Relaxed structures: Nb2S2TeSe

Biaxial strain was applied to Nb2S2TeSe in the (0001) plane. Positive strain is tensile. The atoms and the rest of the lattice relaxed, so that the only stress is the imposed one.

Nb2S2TeSe (R3m), relaxed in PBE+D3(BJ) (VASP):
{"group": "R3m", "cell": {"a": 3.423, "c": 73.699}, "sites": [["Nb", "3a", 0, 0, 0.2486], ["Nb", "3a", 0, 0, 0.5005], ["Nb", "3a", 0, 0, 0.7478], ["Nb", "3a", 0, 0, 0.9959], ["S", "3a", 0, 0, 0.0616], ["S", "3a", 0, 0, 0.3098], ["S", "3a", 0, 0, 0.5619], ["S", "3a", 0, 0, 0.8138], ["Se", "3a", 0, 0, 0.6052], ["Se", "3a", 0, 0, 0.8571], ["Te", "3a", 0, 0, 0.1079], ["Te", "3a", 0, 0, 0.356]]}

Nb2S2TeSe (R3m), -1.5% biaxial strain in the (0001) plane, relaxed in PBE+D3(BJ) (VASP):
{"group": "R3m", "cell": {"a": 3.371, "c": 73.946}, "sites": [["Nb", "3a", 0, 0, 0.2486], ["Nb", "3a", 0, 0, 0.5006], ["Nb", "3a", 0, 0, 0.7478], ["Nb", "3a", 0, 0, 0.9959], ["S", "3a", 0, 0, 0.0613], ["S", "3a", 0, 0, 0.3096], ["S", "3a", 0, 0, 0.5618], ["S", "3a", 0, 0, 0.8136], ["Se", "3a", 0, 0, 0.6053], ["Se", "3a", 0, 0, 0.8572], ["Te", "3a", 0, 0, 0.108], ["Te", "3a", 0, 0, 0.3562]]}

Nb2S2TeSe (R3m), -0.75% biaxial strain in the (0001) plane, relaxed in PBE+D3(BJ) (VASP):
{"group": "R3m", "cell": {"a": 3.397, "c": 73.821}, "sites": [["Nb", "3a", 0, 0, 0.0041], ["Nb", "3a", 0, 0, 0.2522], ["Nb", "3a", 0, 0, 0.4994], ["Nb", "3a", 0, 0, 0.7514], ["S", "3a", 0, 0, 0.1863], ["S", "3a", 0, 0, 0.4382], ["S", "3a", 0, 0, 0.6903], ["S", "3a", 0, 0, 0.9385], ["Se", "3a", 0, 0, 0.1428], ["Se", "3a", 0, 0, 0.3947], ["Te", "3a", 0, 0, 0.6439], ["Te", "3a", 0, 0, 0.8921]]}

Nb2S2TeSe (R3m), +0.75% biaxial strain in the (0001) plane, relaxed in PBE+D3(BJ) (VASP):
{"group": "R3m", "cell": {"a": 3.448, "c": 73.572}, "sites": [["Nb", "3a", 0, 0, 0.0041], ["Nb", "3a", 0, 0, 0.2523], ["Nb", "3a", 0, 0, 0.4995], ["Nb", "3a", 0, 0, 0.7514], ["S", "3a", 0, 0, 0.1861], ["S", "3a", 0, 0, 0.438], ["S", "3a", 0, 0, 0.6901], ["S", "3a", 0, 0, 0.9383], ["Se", "3a", 0, 0, 0.143], ["Se", "3a", 0, 0, 0.3949], ["Te", "3a", 0, 0, 0.644], ["Te", "3a", 0, 0, 0.8922]]}

Nb2S2TeSe (R3m), +1.5% biaxial strain in the (0001) plane, relaxed in PBE+D3(BJ) (VASP):
{"group": "R3m", "cell": {"a": 3.474, "c": 73.431}, "sites": [["Nb", "3a", 0, 0, 0.2485], ["Nb", "3a", 0, 0, 0.5005], ["Nb", "3a", 0, 0, 0.7477], ["Nb", "3a", 0, 0, 0.9959], ["S", "3a", 0, 0, 0.0618], ["S", "3a", 0, 0, 0.31], ["S", "3a", 0, 0, 0.562], ["S", "3a", 0, 0, 0.8139], ["Se", "3a", 0, 0, 0.6051], ["Se", "3a", 0, 0, 0.8569], ["Te", "3a", 0, 0, 0.1077], ["Te", "3a", 0, 0, 0.3559]]}

Nb2S2TeSe (R3m), +1.5% biaxial strain in the (0001) plane, other dimensions held, relaxed in PBE+D3(BJ) (VASP):
{"group": "R3m", "cell": {"a": 3.474, "c": 73.701}, "sites": [["Nb", "3a", 0, 0, 0.2486], ["Nb", "3a", 0, 0, 0.5005], ["Nb", "3a", 0, 0, 0.7477], ["Nb", "3a", 0, 0, 0.9959], ["S", "3a", 0, 0, 0.0619], ["S", "3a", 0, 0, 0.3101], ["S", "3a", 0, 0, 0.5621], ["S", "3a", 0, 0, 0.814], ["Se", "3a", 0, 0, 0.605], ["Se", "3a", 0, 0, 0.8569], ["Te", "3a", 0, 0, 0.1076], ["Te", "3a", 0, 0, 0.3558]]}
